Relaxed structures: TiSn3SSe7

In TiSn3SSe7, one Ti atom in 4 was replaced by Sc or Fe. All runs used one cell of 48 atoms, in which the atoms and the lattice relaxed.

TiSn3SSe7 (P3m1), relaxed in r2SCAN+rVV10 (our DFT code):
{"group": "P3m1", "cell": {"a": 3.749, "c": 24.59}, "sites": [["S", "1a", 0, 0, 0.568], ["Se", "1a", 0, 0, 0.0593], ["Se", "1a", 0, 0, 0.3168], ["Se", "1a", 0, 0, 0.8052], ["Se", "1c", "2/3", "1/3", 0.1867], ["Se", "1c", "2/3", "1/3", 0.4445], ["Se", "1c", "2/3", "1/3", 0.6885], ["Se", "1c", "2/3", "1/3", 0.9291], ["Sn", "1b", "1/3", "2/3", 0.2517], ["Sn", "1b", "1/3", "2/3", 0.5093], ["Sn", "1b", "1/3", "2/3", 0.9942], ["Ti", "1b", "1/3", "2/3", 0.7467]]}

TiSn3SSe7 (P3m1), relaxed in BEEF-vdW (VASP):
{"group": "P3m1", "cell": {"a": 3.813, "c": 26.569}, "sites": [["S", "1a", 0, 0, 0.5644], ["Se", "1a", 0, 0, 0.0549], ["Se", "1a", 0, 0, 0.3128], ["Se", "1a", 0, 0, 0.8015], ["Se", "1b", "1/3", "2/3", 0.1904], ["Se", "1b", "1/3", "2/3", 0.4486], ["Se", "1b", "1/3", "2/3", 0.6931], ["Se", "1b", "1/3", "2/3", 0.9324], ["Sn", "1c", "2/3", "1/3", 0.2516], ["Sn", "1c", "2/3", "1/3", 0.5095], ["Sn", "1c", "2/3", "1/3", 0.9936], ["Ti", "1c", "2/3", "1/3", 0.7472]]}

Sc substituting for Ti in TiSn3SSe7 (P3m1), 1 in 4, spin-polarized, relaxed in r2SCAN+rVV10 (our DFT code):
{"group": "P3m1", "cell": {"a": 7.527, "c": 24.444}, "sites": [["S", "1b", "1/3", "2/3", 0.4316], ["S", "3d", 0.3335, 0.1667, 0.4313], ["Sc", "1a", 0, 0, 0.253], ["Se", "1b", "1/3", "2/3", 0.194], ["Se", "1b", "1/3", "2/3", 0.6831], ["Se", "1b", "1/3", "2/3", 0.9411], ["Se", "1c", "2/3", "1/3", 0.0715], ["Se", "1c", "2/3", "1/3", 0.3119], ["Se", "1c", "2/3", "1/3", 0.5552], ["Se", "1c", "2/3", "1/3", 0.8136], ["Se", "3d", 0.1665, 0.3331, 0.5552], ["Se", "3d", 0.1667, 0.3333, 0.8136], ["Se", "3d", 0.1667, 0.3334, 0.0717], ["Se", "3d", 0.1737, 0.3474, 0.3122], ["Se", "3d", 0.3331, 0.1666, 0.9411], ["Se", "3d", 0.3333, 0.1667, 0.6831], ["Se", "3d", 0.3475, 0.1737, 0.1936], ["Sn", "1a", 0, 0, 0.0065], ["Sn", "1a", 0, 0, 0.4901], ["Sn", "1a", 0, 0, 0.7484], ["Sn", "3d", 0, 0.5, 0.7484], ["Sn", "3d", 0, 0.5, 0.0064], ["Sn", "3d", 0.5, 0, 0.4902], ["Ti", "3d", 0.0001, 0.5, 0.2531]]}

Sc substituting for Ti in TiSn3SSe7 (P3m1), 1 in 4, spin-polarized, relaxed in rVV10 (our DFT code):
{"group": "P3m1", "cell": {"a": 7.707, "c": 23.935}, "sites": [["S", "1b", "1/3", "2/3", 0.4291], ["S", "3d", 0.3335, 0.1668, 0.4288], ["Sc", "1a", 0, 0, 0.2533], ["Se", "1b", "1/3", "2/3", 0.1928], ["Se", "1b", "1/3", "2/3", 0.68], ["Se", "1b", "1/3", "2/3", 0.9378], ["Se", "1c", "2/3", "1/3", 0.0742], ["Se", "1c", "2/3", "1/3", 0.3135], ["Se", "1c", "2/3", "1/3", 0.5581], ["Se", "1c", "2/3", "1/3", 0.8165], ["Se", "3d", 0.1665, 0.333, 0.5581], ["Se", "3d", 0.1667, 0.3333, 0.8165], ["Se", "3d", 0.1667, 0.3333, 0.0744], ["Se", "3d", 0.1736, 0.3472, 0.3136], ["Se", "3d", 0.3332, 0.1666, 0.9378], ["Se", "3d", 0.3333, 0.1667, 0.68], ["Se", "3d", 0.3472, 0.1736, 0.1928], ["Sn", "1a", 0, 0, 0.0062], ["Sn", "1a", 0, 0, 0.49], ["Sn", "1a", 0, 0, 0.7483], ["Sn", "3d", 0.0001, 0.5001, 0.0061], ["Sn", "3d", 0.5, 0, 0.7483], ["Sn", "3d", 0.5, 0.0001, 0.4902], ["Ti", "3d", 0.0002, 0.5001, 0.2535]]}

Sc substituting for Ti in TiSn3SSe7 (P3m1), 1 in 4, spin-polarized, relaxed in BEEF-vdW (VASP):
{"group": "P3m1", "cell": {"a": 7.657, "c": 26.313}, "sites": [["S", "1b", "1/3", "2/3", 0.434], ["S", "3d", 0.3334, 0.1667, 0.4339], ["Sc", "1a", 0, 0, 0.2511], ["Se", "1b", "1/3", "2/3", 0.1959], ["Se", "1b", "1/3", "2/3", 0.6875], ["Se", "1b", "1/3", "2/3", 0.9471], ["Se", "1c", "2/3", "1/3", 0.0704], ["Se", "1c", "2/3", "1/3", 0.3058], ["Se", "1c", "2/3", "1/3", 0.5505], ["Se", "1c", "2/3", "1/3", 0.8107], ["Se", "3d", 0.1666, 0.3332, 0.5505], ["Se", "3d", "1/6", 0.3333, 0.8107], ["Se", "3d", 0.1667, 0.3333, 0.0704], ["Se", "3d", 0.174, 0.3479, 0.3062], ["Se", "3d", 0.3333, 0.1666, 0.9471], ["Se", "3d", 0.3333, "1/6", 0.6875], ["Se", "3d", 0.3477, 0.1739, 0.1957], ["Sn", "1a", 0, 0, 0.0088], ["Sn", "1a", 0, 0, 0.4891], ["Sn", "1a", 0, 0, 0.7491], ["Sn", "3d", 0, 0.5, 0.0088], ["Sn", "3d", 0, 0.5, 0.4891], ["Sn", "3d", 0.5, 0, 0.7491], ["Ti", "3d", 0.0001, 0.5, 0.2511]]}

Fe substituting for Ti in TiSn3SSe7 (P3m1), 1 in 4, spin-polarized, relaxed in r2SCAN+rVV10 (our DFT code):
{"group": "P3m1", "cell": {"a": 7.503, "c": 24.508}, "sites": [["Fe", "1a", 0, 0, 0.2514], ["S", "1b", "1/3", "2/3", 0.4312], ["S", "3d", 0.3334, 0.1667, 0.4313], ["Se", "1b", "1/3", "2/3", 0.1939], ["Se", "1b", "1/3", "2/3", 0.6832], ["Se", "1b", "1/3", "2/3", 0.9413], ["Se", "1c", "2/3", "1/3", 0.0723], ["Se", "1c", "2/3", "1/3", 0.3113], ["Se", "1c", "2/3", "1/3", 0.5552], ["Se", "1c", "2/3", "1/3", 0.8136], ["Se", "3d", 0.1658, 0.3317, 0.3101], ["Se", "3d", 0.1666, 0.3332, 0.0718], ["Se", "3d", 0.1667, 0.3333, 0.8136], ["Se", "3d", 0.1667, 0.3335, 0.5551], ["Se", "3d", 0.3316, 0.1658, 0.1954], ["Se", "3d", 0.3333, 0.1667, 0.6831], ["Se", "3d", 0.3338, 0.1669, 0.9414], ["Sn", "1a", 0, 0, 0.0066], ["Sn", "1a", 0, 0, 0.4901], ["Sn", "1a", 0, 0, 0.7484], ["Sn", "3d", 0.0004, 0.5002, 0.0067], ["Sn", "3d", 0.5, 0, 0.7484], ["Sn", "3d", 0.5001, 0.0003, 0.4902], ["Ti", "3d", 0.0016, 0.5008, 0.2533]]}

Fe substituting for Ti in TiSn3SSe7 (P3m1), 1 in 4, spin-polarized, relaxed in rVV10 (our DFT code):
{"group": "P3m1", "cell": {"a": 7.685, "c": 23.834}, "sites": [["Fe", "1a", 0, 0, 0.2532], ["S", "1b", "1/3", "2/3", 0.4259], ["S", "3d", 0.3328, 0.1664, 0.4265], ["Se", "1b", "1/3", "2/3", 0.1931], ["Se", "1b", "1/3", "2/3", 0.6795], ["Se", "1b", "1/3", "2/3", 0.9395], ["Se", "1c", "2/3", "1/3", 0.0775], ["Se", "1c", "2/3", "1/3", 0.3134], ["Se", "1c", "2/3", "1/3", 0.5564], ["Se", "1c", "2/3", "1/3", 0.8169], ["Se", "3d", 0.1644, 0.3287, 0.3108], ["Se", "3d", 0.1663, 0.3326, 0.0768], ["Se", "3d", 0.1667, 0.3333, 0.8169], ["Se", "3d", 0.1669, 0.3338, 0.5564], ["Se", "3d", 0.3289, 0.1645, 0.1956], ["Se", "3d", 0.3333, 0.1666, 0.6795], ["Se", "3d", 0.334, 0.167, 0.9395], ["Sn", "1a", 0, 0, 0.0079], ["Sn", "1a", 0, 0, 0.4883], ["Sn", "1a", 0, 0, 0.7482], ["Sn", "3d", 0.0002, 0.5001, 0.0083], ["Sn", "3d", 0.5, 0, 0.7482], ["Sn", "3d", 0.5001, 0.0001, 0.488], ["Ti", "3d", 0.0002, 0.5001, 0.2536]]}

Fe substituting for Ti in TiSn3SSe7 (P3m1), 1 in 4, spin-polarized, relaxed in BEEF-vdW (VASP):
{"group": "P3m1", "cell": {"a": 7.617, "c": 26.55}, "sites": [["Fe", "1a", 0, 0, 0.251], ["S", "1b", "1/3", "2/3", 0.4346], ["S", "3d", 0.3333, 0.1666, 0.4348], ["Se", "1b", "1/3", "2/3", 0.1974], ["Se", "1b", "1/3", "2/3", 0.6877], ["Se", "1b", "1/3", "2/3", 0.9456], ["Se", "1c", "2/3", "1/3", 0.0684], ["Se", "1c", "2/3", "1/3", 0.3073], ["Se", "1c", "2/3", "1/3", 0.5508], ["Se", "1c", "2/3", "1/3", 0.8103], ["Se", "3d", 0.1649, 0.3298, 0.3051], ["Se", "3d", 0.1666, 0.3333, 0.0683], ["Se", "3d", 0.1667, 0.3333, 0.8103], ["Se", "3d", 0.1667, 0.3335, 0.5507], ["Se", "3d", 0.3313, 0.1657, 0.1992], ["Se", "3d", 0.3333, 0.1667, 0.6877], ["Se", "3d", 0.3335, 0.1667, 0.9457], ["Sn", "1a", 0, 0, 0.007], ["Sn", "1a", 0, 0, 0.4897], ["Sn", "1a", 0, 0, 0.7491], ["Sn", "3d", 0, 0.5, 0.7491], ["Sn", "3d", 0.0002, 0.5001, 0.007], ["Sn", "3d", 0.5001, 0.0001, 0.4897], ["Ti", "3d", 0.0011, 0.5005, 0.2528]]}
